Relaxed structures from a DFT study of P on Be's site in BeO (P63mc)

They can include metastable forms and reference structures, such as a clean host or a free molecule. Learned potentials proposed many of the starting structures, and made any amorphous part.

A periodic cell (Be51O52P, charge +3), relaxed in HSE06:
104
Lattice="6.7271 6.991 0 -2.6908 9.3213 0 4.0363 2.3303 8.741" pbc="T T T"
Be 1.473 3.967 0.05
Be 5.376 6.07 0.049
Be 0.008 6.202 0.009
Be 2.695 6.23 0.009
Be 1.327 8.542 0.009
Be 0.126 10.941 0.049
Be 2.674 10.89 0.005
Be 5.257 10.952 0.05
Be 1.367 13.21 0.006
Be 4.029 13.183 0.005
Be -1.339 8.39 0.051
Be 3.897 8.615 0.051
O 6.725 8.546 1.541
O 1.348 3.89 1.651
O 4.033 3.882 1.655
O 0.001 6.212 1.651
O 2.691 6.218 1.652
O 5.376 6.21 1.652
O -1.343 8.537 1.651
O 1.341 8.544 1.651
O 4.027 8.546 1.651
O 0.005 10.874 1.652
O 2.694 10.874 1.651
O 5.377 10.882 1.651
O 4.035 13.209 1.65
Be 2.701 3.111 2.208
Be 4.013 5.423 2.195
Be 1.349 5.468 2.2
Be 0.02 7.747 2.207
Be 5.248 7.696 2.244
Be 2.661 7.763 2.203
Be -1.215 10.018 2.245
Be 1.374 10.085 2.2
Be 4.023 10.108 2.217
Be 6.724 10.252 2.245
Be 2.695 12.425 2.188
Be 5.377 12.458 2.204
Be 4.036 14.742 2.213
O 2.687 3.105 3.841
O 1.342 5.439 3.834
O 4.037 5.442 3.838
O -0.001 7.767 3.84
O 2.69 7.77 3.837
O 5.383 7.769 3.821
O 8.071 7.766 3.821
O 1.344 10.094 3.835
O 4.036 10.096 3.841
O 6.725 10.098 3.822
O 2.695 12.425 3.839
O 5.383 12.428 3.837
O 4.039 14.759 3.838
Be 4.041 3.884 4.301
Be 1.338 3.898 4.359
Be 2.676 6.226 4.353
Be 5.396 6.214 4.358
Be 1.342 8.54 4.377
Be 6.726 8.546 4.373
Be 4.024 8.55 4.383
Be 0.008 10.862 4.358
Be 2.689 10.86 4.352
Be 5.369 10.882 4.382
Be 4.05 13.207 4.352
Be 6.724 13.208 4.377
Be 5.386 15.523 4.382
O 4.035 3.885 5.992
O 2.689 6.212 6.02
O 5.382 6.214 6.019
O 1.346 8.544 6.027
O 4.037 8.543 6.025
O 6.727 8.546 6.015
O 9.418 8.545 6.018
O 2.688 10.875 6.021
O 5.38 10.875 6.025
O 8.072 10.876 6.018
O 4.034 13.208 6.021
O 6.725 13.205 6.027
O 5.38 15.539 6.025
Be 2.675 3.099 6.354
Be 4.035 5.456 6.352
Be 2.706 12.419 6.351
Be 2.69 7.775 6.545
Be 5.382 7.778 6.544
Be 8.064 7.765 6.545
Be 1.346 10.084 6.539
Be 4.042 10.092 6.545
Be 6.716 10.095 6.544
Be 5.388 12.425 6.545
Be 8.059 12.437 6.539
Be 4.047 14.764 6.539
Be 6.728 14.758 6.551
O 4.036 5.342 8.232
O 6.734 5.442 8.217
O 2.696 7.755 8.21
O 5.387 7.762 8.207
O 8.079 7.779 8.21
O 4.028 10.096 8.208
O 6.729 10.105 8.207
O 9.498 10.145 8.23
O 5.367 12.429 8.211
O 8.064 12.432 8.215
O 2.609 12.476 8.233
O 6.726 14.759 8.213
O 8.071 17.08 8.216
P 4.035 3.883 8.732

A periodic cell (Be51O52P, charge +2, net moment 1 μB), relaxed in HSE06:
104
Lattice="6.7271 6.991 0 -2.6908 9.3213 0 4.0363 2.3303 8.741" pbc="T T T"
Be 1.431 3.904 0.048
Be 5.385 6.134 0.028
Be 0.003 6.198 0.007
Be 2.686 6.216 0.005
Be -1.348 8.459 0.028
Be 1.326 8.543 0.002
Be 3.913 8.601 0.019
Be 0.112 10.936 0.016
Be 2.682 10.894 0.003
Be 5.303 10.884 0.045
Be 1.368 13.222 0.003
P -0.007 1.319 0.072
O 0 6.222 1.649
O 2.69 6.224 1.649
O 4.028 8.549 1.647
O 1.342 8.551 1.648
O 0.002 10.88 1.644
O 2.691 10.883 1.65
O 4.037 13.221 1.643
O 1.351 3.902 1.661
O 4.037 3.891 1.651
O 5.371 6.226 1.656
O -1.335 8.556 1.653
O 6.725 8.629 1.681
O 5.372 10.894 1.658
Be 2.702 3.117 2.198
Be 4.017 5.434 2.191
Be 1.349 5.469 2.193
Be 0.017 7.761 2.201
Be 2.668 7.769 2.198
Be 1.365 10.095 2.193
Be 4.024 10.11 2.205
Be 6.722 10.221 2.235
Be 2.696 12.436 2.183
Be 5.377 12.459 2.194
Be 4.036 14.762 2.198
Be 5.281 7.728 2.254
Be -1.25 10.055 2.251
O 2.684 3.108 3.833
O 1.347 5.446 3.833
O 4.035 5.443 3.836
O 0 7.774 3.84
O 2.693 7.767 3.841
O 5.378 7.769 3.843
O 8.07 7.774 3.838
O 1.345 10.1 3.833
O 4.038 10.096 3.837
O 6.72 10.111 3.836
O 2.697 12.43 3.831
O 5.386 12.432 3.831
O 4.035 14.773 3.833
Be 4.039 3.883 4.315
Be 4.052 13.216 4.342
Be 1.334 3.902 4.358
Be 2.686 6.218 4.365
Be 5.383 6.209 4.374
Be 1.346 8.543 4.371
Be 4.025 8.551 4.387
Be 6.722 8.556 4.385
Be 0.007 10.872 4.362
Be 2.693 10.868 4.35
Be 5.37 10.886 4.38
Be 6.727 13.213 4.369
Be 5.385 15.531 4.379
O 4.036 3.866 5.983
O 2.701 6.198 6.039
O 5.372 6.198 6.039
O 1.351 8.541 6.022
O 4.034 8.541 6.03
O 6.721 8.541 6.026
O 9.416 8.547 6.011
O 2.692 10.877 6.009
O 5.371 10.88 6.024
O 8.052 10.882 6
O 4.053 13.217 5.992
O 6.73 13.211 6.019
O 5.382 15.543 6.021
Be 2.657 3.11 6.4
Be 4.035 5.407 6.445
Be 2.726 12.43 6.395
Be 8.069 7.768 6.549
Be 1.349 10.089 6.531
Be 6.706 10.097 6.543
Be 5.392 12.432 6.54
Be 8.06 12.434 6.541
Be 4.052 14.763 6.542
Be 6.73 14.762 6.549
Be 2.694 7.763 6.554
Be 5.375 7.764 6.555
Be 4.035 10.094 6.55
O 9.342 10.169 8.128
O 2.759 12.507 8.127
O 6.75 5.454 8.21
O 2.706 7.725 8.213
O 5.373 7.732 8.211
O 8.081 7.783 8.21
O 4.021 10.094 8.211
O 6.705 10.097 8.203
O 5.386 12.433 8.203
O 8.053 12.439 8.21
O 6.731 14.764 8.207
O 8.075 17.076 8.193
O 4.042 5.206 8.276
Be 8.076 15.513 8.738

A periodic cell (Be51O52P, charge +1), relaxed in HSE06:
104
Lattice="6.7271 6.991 0 -2.6908 9.3213 0 4.0363 2.3303 8.741" pbc="T T T"
Be 1.416 3.892 0.034
Be 0.019 6.165 0.013
Be 2.691 6.208 0.006
Be 5.38 6.152 0.025
Be 3.919 8.604 0.043
Be 2.714 10.908 0.012
Be 5.286 10.949 0.046
P 0.012 1.542 0.123
O 4.014 3.888 1.646
O 1.321 8.546 1.64
O -1.354 8.572 1.621
O -0.028 10.87 1.625
O 4.021 13.244 1.643
O 1.321 3.877 1.664
O -0.008 6.209 1.659
O 2.675 6.214 1.656
O 5.356 6.239 1.653
O 3.963 8.562 1.669
O 6.503 8.67 1.745
O 2.677 10.9 1.661
O 5.337 10.926 1.671
Be 2.681 3.099 2.187
Be 4.01 5.429 2.193
Be 1.335 5.451 2.199
Be -0.009 7.766 2.175
Be 2.637 7.77 2.197
Be -1.268 10.053 2.219
Be 1.337 10.098 2.168
Be 3.999 10.123 2.212
Be 2.681 12.448 2.184
Be 5.358 12.471 2.195
Be 4.03 14.788 2.177
Be 5.228 7.752 2.268
Be 6.668 10.232 2.273
O 2.686 3.108 3.842
O 1.343 5.439 3.839
O 4.028 5.433 3.844
O -0.016 7.775 3.827
O 2.671 7.766 3.841
O 8.057 7.782 3.824
O 1.32 10.095 3.811
O 4.036 10.094 3.833
O 2.689 12.435 3.825
O 5.383 12.437 3.824
O 4.03 14.786 3.814
O 5.35 7.763 3.864
O 6.717 10.123 3.869
Be 2.679 10.857 4.333
Be 4.051 13.226 4.333
Be 1.344 3.899 4.382
Be 4.047 3.874 4.359
Be 2.678 6.218 4.37
Be 5.376 6.207 4.374
Be 1.327 8.546 4.367
Be 4.009 8.549 4.394
Be 6.708 8.553 4.382
Be -0.003 10.878 4.364
Be 5.359 10.894 4.393
Be 6.721 13.214 4.371
Be 5.373 15.538 4.371
O 2.688 10.808 5.935
O 4.096 13.242 5.935
O 4.063 3.865 6.046
O 2.698 6.204 6.029
O 5.374 6.197 6.03
O 1.339 8.543 6.017
O 4.037 8.522 6.025
O 6.722 8.54 6.024
O 9.414 8.559 6.026
O 5.381 10.877 6.029
O 8.083 10.88 6.035
O 6.745 13.215 6.014
O 5.382 15.55 6.017
Be 2.698 3.113 6.469
Be 4.036 5.424 6.467
Be 1.356 10.099 6.529
Be 2.831 12.348 6.454
Be 4.047 14.746 6.535
Be 2.686 7.771 6.551
Be 5.378 7.755 6.558
Be 8.069 7.769 6.554
Be 4.041 10.08 6.558
Be 6.721 10.095 6.553
Be 5.4 12.433 6.558
Be 8.067 12.441 6.558
Be 6.728 14.765 6.551
O 3.215 12.123 7.904
O 6.724 5.406 8.198
O 5.397 7.714 8.216
O 2.68 7.772 8.207
O 8.08 7.773 8.212
O 4.104 9.971 8.207
O 6.734 10.081 8.204
O 5.518 12.427 8.211
O 8.076 12.448 8.224
O 6.733 14.782 8.208
O 8.084 17.122 8.193
O 3.944 5.425 8.279
O 9.377 10.187 8.277
Be 2.799 10.831 8.667
Be 5.384 10.859 8.722
Be 4.128 13.129 8.668
Be 5.382 15.523 8.735
Be 8.071 15.566 8.734

A periodic cell (Be51O52P, net moment 1 μB), relaxed in HSE06:
104
Lattice="6.7271 6.991 0 -2.6908 9.3213 0 4.0363 2.3303 8.741" pbc="T T T"
Be 1.406 3.897 0.028
Be 0.003 6.173 0.003
Be 2.713 10.882 0.002
Be 5.299 10.923 0.022
P 0.31 1.666 0.222
O 4.024 3.885 1.648
O 2.682 6.219 1.647
O 5.36 6.245 1.643
O 1.328 8.544 1.642
O -1.359 8.584 1.623
O 3.997 8.554 1.649
O 4.023 13.239 1.641
O 1.337 3.901 1.677
O -0.011 6.216 1.654
O 0.017 10.87 1.667
O 2.694 10.887 1.656
O 5.36 10.913 1.662
O 6.611 8.663 1.881
Be 2.693 3.105 2.197
Be 4.025 5.438 2.177
Be 1.344 5.461 2.193
Be -0.011 7.777 2.167
Be 2.665 7.772 2.176
Be 5.279 7.763 2.237
Be -1.285 10.086 2.249
Be 1.353 10.093 2.174
Be 4.023 10.104 2.186
Be 2.683 12.441 2.176
Be 5.359 12.463 2.183
Be 4.016 14.796 2.159
Be 6.694 10.228 2.301
O 2.684 3.109 3.843
O 4.027 5.433 3.836
O 1.339 5.452 3.832
O -0.016 7.774 3.819
O 2.675 7.768 3.829
O 8.063 7.769 3.848
O 1.333 10.088 3.811
O 4.038 10.091 3.823
O 2.686 12.43 3.822
O 5.377 12.44 3.818
O 4.027 14.78 3.808
O 5.35 7.762 3.866
O 6.711 10.14 3.894
Be 2.681 10.852 4.329
Be 4.041 13.224 4.332
Be 1.342 3.906 4.388
Be 4.033 3.875 4.375
Be 2.681 6.219 4.362
Be 5.371 6.209 4.369
Be 1.331 8.543 4.363
Be 4.014 8.544 4.383
Be 6.708 8.554 4.386
Be 0 10.873 4.371
Be 5.354 10.897 4.393
Be 6.718 13.215 4.367
Be 5.372 15.532 4.373
O 2.679 10.811 5.934
O 4.071 13.229 5.941
O 4.043 3.863 6.041
O 2.688 6.206 6.013
O 5.371 6.196 6.02
O 1.335 8.532 6.01
O 4.028 8.524 6.021
O 6.715 8.54 6.024
O 9.407 8.524 5.992
O 5.356 10.881 6.025
O 8.047 10.89 6.003
O 6.729 13.208 6.01
O 5.376 15.531 6.01
Be 2.773 12.358 6.444
Be 4.021 5.42 6.492
Be 2.678 7.764 6.549
Be 1.336 10.094 6.527
Be 4.04 14.745 6.533
Be 6.722 14.755 6.549
Be 2.643 3.081 6.555
Be 5.374 7.754 6.556
Be 8.065 7.758 6.554
Be 4.024 10.08 6.553
Be 6.705 10.1 6.556
Be 5.382 12.434 6.557
Be 8.062 12.426 6.552
O 3.117 12.155 7.926
O 9.145 9.985 8.103
O 6.74 5.417 8.185
O 3.978 5.52 8.222
O 5.383 7.734 8.21
O 8.043 7.721 8.202
O 2.668 7.768 8.204
O 4.061 9.993 8.203
O 6.66 10.083 8.198
O 5.474 12.43 8.209
O 8.073 12.429 8.206
O 6.732 14.763 8.202
O 8.067 17.101 8.181
Be 6.718 8.538 8.729
Be 9.375 8.553 8.706
Be 2.745 10.82 8.667
Be 8.003 10.85 8.716
Be 5.361 10.862 8.723
Be 4.09 13.156 8.698
Be 5.382 15.52 8.731
Be 8.058 15.562 8.727

A periodic cell (Be51O52P, charge -1), relaxed in HSE06:
104
Lattice="6.7271 6.991 0 -2.6908 9.3213 0 4.0363 2.3303 8.741" pbc="T T T"
Be 2.719 6.232 0.001
Be 5.448 6.231 0.036
Be -1.435 8.574 0.033
P 0.033 1.144 0.169
O -0.018 10.847 1.649
O 1.336 3.866 1.652
O 4.022 3.858 1.656
O 0.002 6.193 1.651
O 2.695 6.209 1.662
O 5.351 6.183 1.713
O -1.317 8.504 1.715
O 1.347 8.533 1.654
O 4.045 8.531 1.654
O 2.698 10.863 1.656
O 5.388 10.864 1.651
O 4.024 13.2 1.661
O 6.71 8.519 2.032
Be 2.673 3.087 2.177
Be 1.344 5.423 2.169
Be 4.02 5.408 2.2
Be 0.013 7.736 2.194
Be 2.69 7.761 2.183
Be 1.347 10.082 2.175
Be 4.051 10.088 2.182
Be 6.721 10.115 2.235
Be 2.685 12.419 2.186
Be 5.381 12.417 2.172
Be 4.036 14.75 2.205
Be 5.334 7.72 2.306
Be -1.317 10.04 2.299
O 2.684 3.093 3.838
O 1.342 5.433 3.816
O 4.026 5.416 3.849
O 0.01 7.746 3.847
O 2.69 7.767 3.828
O 1.348 10.084 3.82
O 4.043 10.085 3.834
O 2.689 12.421 3.836
O 5.384 12.42 3.824
O 4.044 14.756 3.84
O 5.34 7.745 3.916
O 8.105 7.737 3.911
O 6.718 10.125 3.89
Be 4.05 13.206 4.345
Be 1.337 3.893 4.366
Be 4.03 3.875 4.384
Be 2.679 6.212 4.356
Be 5.381 6.194 4.39
Be 1.347 8.53 4.368
Be 4.018 8.538 4.41
Be 6.725 8.543 4.386
Be 0.016 10.861 4.384
Be 2.693 10.855 4.351
Be 5.371 10.878 4.391
Be 6.731 13.192 4.367
Be 5.395 15.511 4.402
O 4.04 3.882 6.041
O 2.656 6.228 5.968
O 5.426 6.218 5.991
O 1.341 8.532 6.003
O 4.029 8.54 6.046
O 9.425 8.534 6.003
O 6.736 8.552 6.034
O 2.687 10.845 5.975
O 5.364 10.876 6.035
O 8.051 10.895 5.989
O 4.074 13.22 5.963
O 6.727 13.201 6.013
O 5.395 15.529 6.037
Be 2.65 3.106 6.492
Be 4.039 5.511 6.549
Be 1.344 10.078 6.535
Be 2.75 12.415 6.462
Be 8.079 12.436 6.542
Be 4.042 14.756 6.549
Be 2.685 7.76 6.575
Be 5.389 7.764 6.582
Be 8.081 7.767 6.582
Be 4.02 10.093 6.59
Be 6.716 10.103 6.561
Be 5.392 12.429 6.557
Be 6.731 14.752 6.559
O 4.034 5.884 8.022
O 3.016 12.302 8.013
O 9.15 10.005 8.073
O 6.727 5.432 8.196
O 8.075 7.738 8.224
O 2.635 7.832 8.216
O 5.441 7.836 8.22
O 4.029 10.067 8.226
O 6.684 10.122 8.21
O 5.451 12.434 8.209
O 8.089 12.44 8.194
O 6.718 14.746 8.208
O 8.052 17.03 8.158
Be 5.359 6.252 8.705
Be 4.037 8.542 8.728
Be 5.348 10.867 8.736
Be 8.007 10.899 8.724
Be 4.108 13.21 8.711
Be 6.759 13.207 8.739
Be 9.446 13.253 8.706
Be 5.372 15.532 8.737
Be 8.049 15.538 8.738

A periodic cell (Be51O52P, charge -2, net moment 1 μB), relaxed in HSE06:
104
Lattice="6.7271 6.991 0 -2.6908 9.3213 0 4.0363 2.3303 8.741" pbc="T T T"
Be 5.552 10.267 0.118
P 6.261 8.355 0.635
O 1.402 3.99 1.622
O -0.015 6.221 1.628
O 2.673 6.223 1.638
O 1.297 8.537 1.638
O 0.114 10.853 1.633
O 2.74 10.868 1.637
O 1.327 13.142 1.636
O 4.036 13.193 1.633
O 5.26 6.016 1.684
O 3.87 8.516 1.663
O -1.361 8.552 1.659
O 5.416 10.852 1.693
O 7.181 8.813 1.975
Be 5.143 7.561 2.119
Be 5.375 12.416 2.127
Be 2.679 3.08 2.151
Be 3.955 5.338 2.192
Be 1.34 5.482 2.15
Be -0.035 7.758 2.159
Be 2.602 7.753 2.186
Be 1.402 10.088 2.158
Be 4.057 10.07 2.185
Be 2.697 12.416 2.161
Be 4.01 14.741 2.16
Be -1.184 10.081 2.252
Be 6.827 10.258 2.277
O 2.678 3.094 3.82
O 4.001 5.41 3.837
O 1.334 5.454 3.807
O 5.366 7.75 3.756
O -0.003 7.756 3.821
O 2.668 7.761 3.827
O 1.369 10.087 3.81
O 4.042 10.092 3.83
O 2.685 12.423 3.82
O 5.373 12.436 3.812
O 4.038 14.752 3.807
O 8.131 7.72 3.884
O 6.725 10.167 3.898
Be 5.382 6.206 4.324
Be 4.033 8.536 4.346
Be 6.743 8.549 4.288
Be 4.034 13.208 4.346
Be 1.346 3.912 4.37
Be 4.025 3.869 4.385
Be 2.669 6.217 4.365
Be 1.338 8.541 4.367
Be 0.023 10.856 4.365
Be 2.696 10.867 4.36
Be 5.369 10.897 4.376
Be 6.719 13.203 4.354
Be 5.386 15.512 4.376
O 5.421 6.238 5.932
O 4.024 3.884 6.022
O 2.664 6.234 5.97
O 4.046 8.549 5.977
O 9.423 8.52 5.97
O 1.329 8.552 5.992
O 6.732 8.554 5.969
O 2.681 10.864 5.985
O 5.358 10.893 6.011
O 8.052 10.907 5.969
O 4.048 13.219 5.973
O 6.727 13.21 6
O 5.386 15.52 6.01
Be 2.647 3.09 6.499
Be 4.051 5.501 6.52
Be 5.387 7.779 6.526
Be 8.066 7.762 6.535
Be 1.339 10.103 6.547
Be 6.712 10.107 6.523
Be 8.089 12.44 6.543
Be 4.03 14.758 6.532
Be 6.733 14.759 6.548
Be 2.692 7.776 6.586
Be 4.018 10.101 6.556
Be 2.703 12.435 6.566
Be 5.381 12.441 6.551
O 4.118 5.809 8
O 9.061 9.902 8.003
O 2.665 7.934 8.143
O 2.913 12.35 8.101
O 6.735 5.432 8.176
O 8.024 7.697 8.184
O 5.419 7.847 8.163
O 4.029 10.103 8.19
O 6.636 10.105 8.172
O 5.449 12.444 8.188
O 8.081 12.389 8.175
O 6.736 14.756 8.189
O 8.033 17.125 8.187
Be 5.394 6.289 8.676
Be 4.002 8.546 8.683
Be 9.369 8.517 8.726
Be 6.719 8.56 8.707
Be 7.975 10.844 8.688
Be 2.666 10.931 8.715
Be 5.337 10.885 8.71
Be 4.066 13.194 8.703
Be 6.788 13.206 8.719
Be 5.37 15.502 8.716
Be 8.095 15.553 8.702

A periodic cell (Be51O52P, charge -3), relaxed in HSE06:
104
Lattice="6.7271 6.991 0 -2.6908 9.3213 0 4.0363 2.3303 8.741" pbc="T T T"
Be 5.596 10.212 0.165
P 6.364 8.34 0.739
O 3.995 3.816 1.63
O 1.373 3.962 1.61
O -0.019 6.204 1.631
O 2.655 6.213 1.635
O 1.273 8.534 1.636
O 0.076 10.848 1.607
O 2.721 10.877 1.641
O 4.02 13.201 1.63
O 5.238 6.022 1.662
O -1.351 8.522 1.669
O 3.8 8.528 1.671
O 5.393 10.869 1.712
Be 2.647 3.066 2.15
Be 1.33 5.463 2.146
Be 5.098 7.608 2.075
Be 1.377 10.086 2.145
Be 5.36 12.424 2.132
Be 3.995 14.76 2.148
Be 3.944 5.341 2.183
Be -0.04 7.74 2.162
Be 2.57 7.749 2.19
Be -1.196 10.065 2.238
Be 4.039 10.067 2.186
Be 2.682 12.421 2.156
O 7.14 8.809 2.333
Be 6.795 10.281 2.308
O 5.323 7.745 3.74
O 2.666 3.087 3.821
O 3.996 5.41 3.829
O 1.341 5.456 3.807
O 0.003 7.73 3.828
O 2.657 7.762 3.831
O 1.371 10.086 3.798
O 4.039 10.099 3.83
O 2.677 12.428 3.811
O 5.358 12.457 3.813
O 4.027 14.765 3.794
O 5.509 16.978 3.915
Be 6.769 8.573 3.958
O 6.703 10.273 3.953
Be 5.377 6.225 4.314
Be 4.032 8.539 4.348
Be 2.692 10.86 4.344
Be 4.03 13.227 4.327
Be 1.346 3.925 4.399
Be 4.016 3.87 4.377
Be 2.666 6.222 4.36
Be 1.331 8.538 4.365
Be 0.027 10.845 4.379
Be 5.349 10.925 4.405
Be 6.722 13.193 4.362
Be 5.396 15.492 4.388
O 5.423 6.24 5.922
O 4.067 13.238 5.934
O 4.037 3.886 6.01
O 2.66 6.237 5.96
O 9.432 8.53 5.984
O 1.323 8.553 5.989
O 4.046 8.55 5.977
O 6.739 8.559 5.993
O 2.677 10.844 5.952
O 5.347 10.902 6.033
O 8.073 10.908 5.998
O 6.738 13.201 6.01
O 5.39 15.51 6.02
Be 2.671 3.096 6.53
Be 4.051 5.508 6.507
Be 5.41 7.794 6.509
Be 8.051 7.775 6.515
Be 1.341 10.106 6.544
Be 6.719 10.087 6.519
Be 2.738 12.421 6.512
Be 4.028 14.76 6.519
Be 2.698 7.777 6.585
Be 4.015 10.104 6.572
Be 5.38 12.442 6.564
Be 8.104 12.434 6.568
Be 6.735 14.755 6.551
O 4.084 5.839 7.973
O 9.125 9.927 8.044
O 3.06 12.276 7.974
O 2.658 7.954 8.136
O 6.729 5.427 8.163
O 8.031 7.702 8.181
O 5.421 7.835 8.165
O 4.046 10.077 8.197
O 6.66 10.1 8.18
O 5.494 12.447 8.197
O 8.114 12.379 8.202
O 6.74 14.756 8.192
O 8.036 17.13 8.179
Be 5.372 6.27 8.659
Be 4.005 8.542 8.677
Be 9.373 8.521 8.722
Be 6.719 8.556 8.695
Be 8.013 10.831 8.724
Be 5.346 10.876 8.7
Be 2.644 10.983 8.718
Be 4.07 13.18 8.672
Be 6.813 13.202 8.727
Be 5.364 15.503 8.706
Be 8.094 15.567 8.699

A periodic cell (Be51O52P, charge +3), relaxed in DD-RSH-CAM:
104
Lattice="6.7271 6.991 0 -2.6908 9.3213 0 4.0363 2.3303 8.741" pbc="T T T"
Be 0.009 6.199 0.01
Be 2.697 6.232 0.009
Be 1.324 8.542 0.01
Be 2.673 10.892 0.006
Be 1.368 13.21 0.006
Be 4.029 13.182 0.006
Be 1.478 3.97 0.052
Be 5.377 6.067 0.051
Be -1.34 8.384 0.054
Be 3.892 8.619 0.054
Be 0.128 10.944 0.051
Be 5.253 10.952 0.053
O 6.724 8.545 1.531
O 1.348 3.892 1.652
O 4.032 3.882 1.656
O 0.001 6.212 1.653
O 2.691 6.219 1.653
O 5.375 6.209 1.652
O -1.342 8.536 1.652
O 1.341 8.544 1.653
O 4.025 8.546 1.652
O 0.006 10.873 1.652
O 2.694 10.873 1.652
O 5.377 10.883 1.653
O 4.035 13.209 1.652
Be 2.701 3.111 2.208
Be 4.012 5.422 2.194
Be 1.35 5.469 2.2
Be 0.021 7.745 2.208
Be 5.243 7.693 2.243
Be 2.66 7.763 2.204
Be -1.21 10.015 2.244
Be 1.375 10.085 2.2
Be 4.023 10.108 2.219
Be 6.724 10.258 2.244
Be 2.695 12.425 2.187
Be 5.376 12.459 2.204
Be 4.036 14.742 2.214
O 2.687 3.105 3.839
O 1.342 5.44 3.834
O 4.036 5.442 3.837
O -0.001 7.767 3.841
O 2.689 7.769 3.837
O 5.382 7.769 3.818
O 8.073 7.765 3.819
O 1.345 10.094 3.834
O 4.036 10.096 3.841
O 6.725 10.101 3.819
O 2.694 12.425 3.838
O 5.383 12.429 3.838
O 4.039 14.759 3.837
Be 4.041 3.884 4.296
Be 1.338 3.899 4.356
Be 2.674 6.226 4.35
Be 5.396 6.214 4.356
Be 1.342 8.54 4.377
Be 6.727 8.546 4.369
Be 4.024 8.55 4.383
Be 0.009 10.861 4.356
Be 2.689 10.859 4.35
Be 5.368 10.882 4.382
Be 4.05 13.208 4.35
Be 6.723 13.208 4.377
Be 5.386 15.522 4.382
O 4.035 3.885 5.984
O 2.691 6.21 6.019
O 5.38 6.212 6.017
O 1.347 8.546 6.029
O 4.037 8.544 6.026
O 6.727 8.546 6.013
O 9.419 8.548 6.016
O 2.687 10.878 6.02
O 5.381 10.875 6.026
O 8.075 10.875 6.017
O 4.031 13.207 6.02
O 6.725 13.204 6.029
O 5.379 15.539 6.026
Be 2.677 3.1 6.343
Be 4.034 5.453 6.341
Be 2.704 12.421 6.341
Be 2.691 7.774 6.545
Be 5.381 7.777 6.543
Be 8.065 7.766 6.543
Be 1.346 10.085 6.538
Be 4.042 10.093 6.545
Be 6.718 10.095 6.544
Be 5.387 12.425 6.545
Be 8.06 12.436 6.538
Be 4.046 14.764 6.538
Be 6.728 14.758 6.55
O 4.035 5.331 8.24
O 6.735 5.443 8.221
O 2.694 7.752 8.213
O 5.39 7.761 8.209
O 8.082 7.779 8.212
O 4.025 10.094 8.211
O 6.729 10.107 8.209
O 9.51 10.15 8.238
O 5.365 12.431 8.214
O 8.062 12.432 8.22
O 2.599 12.482 8.241
O 6.726 14.759 8.215
O 8.072 17.078 8.22
P 4.035 3.883 8.735

A periodic cell (Be51O52P, charge +2, net moment 1 μB), relaxed in DD-RSH-CAM:
104
Lattice="6.7271 6.991 0 -2.6908 9.3213 0 4.0363 2.3303 8.741" pbc="T T T"
Be 1.439 3.91 0.047
Be 5.39 6.128 0.034
Be 0.003 6.197 0.01
Be 2.69 6.22 0.006
Be -1.351 8.447 0.036
Be 1.325 8.544 0.004
Be 3.914 8.602 0.018
Be 0.11 10.937 0.015
Be 2.679 10.894 0.002
Be 5.293 10.891 0.046
Be 1.37 13.223 0.003
Be 4.037 13.181 -0.001
P -0.003 1.325 0.066
O 4.03 8.55 1.647
O 0.002 10.88 1.645
O 4.038 13.22 1.647
O 1.35 3.9 1.656
O 4.036 3.89 1.653
O 0.001 6.219 1.653
O 2.688 6.222 1.65
O 5.369 6.225 1.658
O 1.344 8.55 1.652
O -1.335 8.553 1.658
O 6.724 8.631 1.657
O 2.691 10.88 1.651
O 5.373 10.891 1.656
Be 2.7 3.117 2.198
Be 4.016 5.432 2.191
Be 1.349 5.465 2.194
Be 0.018 7.759 2.2
Be 2.67 7.768 2.196
Be 1.365 10.095 2.192
Be 4.024 10.111 2.208
Be 6.722 10.218 2.232
Be 2.695 12.434 2.182
Be 5.377 12.456 2.194
Be 4.035 14.76 2.201
Be 5.275 7.723 2.254
Be -1.244 10.051 2.251
O 2.686 3.108 3.831
O 1.346 5.447 3.833
O 4.035 5.441 3.835
O 0 7.772 3.839
O 2.691 7.768 3.84
O 5.377 7.769 3.841
O 8.074 7.773 3.835
O 1.345 10.098 3.832
O 4.034 10.097 3.838
O 6.72 10.109 3.834
O 2.697 12.43 3.828
O 5.384 12.434 3.831
O 4.037 14.769 3.834
Be 4.039 3.882 4.314
Be 4.05 13.214 4.346
Be 1.334 3.901 4.354
Be 2.685 6.219 4.361
Be 5.385 6.208 4.369
Be 1.345 8.543 4.373
Be 4.023 8.551 4.386
Be 6.724 8.553 4.381
Be 0.009 10.873 4.362
Be 2.691 10.87 4.352
Be 5.369 10.886 4.377
Be 6.726 13.212 4.37
Be 5.386 15.53 4.38
O 4.035 3.87 5.979
O 2.701 6.197 6.035
O 5.371 6.198 6.035
O 1.352 8.542 6.024
O 4.035 8.541 6.03
O 6.72 8.542 6.023
O 9.415 8.55 6.013
O 2.692 10.88 6.012
O 5.373 10.878 6.022
O 8.055 10.882 5.997
O 4.05 13.217 5.996
O 6.73 13.21 6.02
O 5.383 15.543 6.023
Be 2.658 3.112 6.398
Be 4.035 5.408 6.435
Be 2.723 12.433 6.394
Be 8.068 7.769 6.549
Be 1.348 10.089 6.532
Be 4.036 10.095 6.549
Be 6.708 10.098 6.542
Be 5.391 12.431 6.539
Be 8.059 12.435 6.541
Be 4.051 14.765 6.542
Be 6.731 14.762 6.55
Be 2.695 7.761 6.553
Be 5.375 7.764 6.555
O 9.356 10.185 8.132
O 2.748 12.519 8.132
O 6.753 5.456 8.214
O 2.705 7.728 8.214
O 5.375 7.737 8.213
O 8.085 7.785 8.212
O 4.02 10.094 8.211
O 6.706 10.101 8.204
O 5.383 12.434 8.204
O 8.049 12.439 8.213
O 6.73 14.764 8.209
O 8.076 17.072 8.197
O 4.036 5.199 8.285
